Relaxed structures: ZnTe

In ZnTe, one Zn atom in 16 was replaced by Ag, Cd or In. All runs used one cell of 32 atoms, in which the atoms and the lattice relaxed.

Ag substituting for Zn in ZnTe (F-43m), 1 in 16, relaxed in PBEsol (GPAW):
{"group": "I-43m", "cell": {"a": 12.126}, "sites": [["Ag", "2a", 0, 0, 0], ["Te", "8c", 0.1283, 0.1283, 0.8717], ["Te", "24g", 0.124, 0.124, 0.3739], ["Zn", "6b", 0, 0, 0.5], ["Zn", "24g", 0.0019, 0.2507, 0.7493]]}

Cd substituting for Zn in ZnTe (F-43m), 1 in 16, relaxed in PBEsol (GPAW):
{"group": "I-43m", "cell": {"a": 12.165}, "sites": [["Cd", "2a", 0, 0, 0], ["Te", "8c", 0.1314, 0.1314, 0.8686], ["Te", "24g", 0.124, 0.124, 0.3746], ["Zn", "6b", 0, 0, 0.5], ["Zn", "24g", 0, 0.252, 0.252]]}

In substituting for Zn in ZnTe (F-43m), 1 in 16, relaxed in PBEsol (GPAW):
{"group": "I-43m", "cell": {"a": 12.215}, "sites": [["In", "2a", 0, 0, 0], ["Te", "8c", 0.1363, 0.1363, 0.8637], ["Te", "24g", 0.1235, 0.1235, 0.3746], ["Zn", "6b", 0, 0, 0.5], ["Zn", "24g", 0.0009, 0.2536, 0.2536]]}
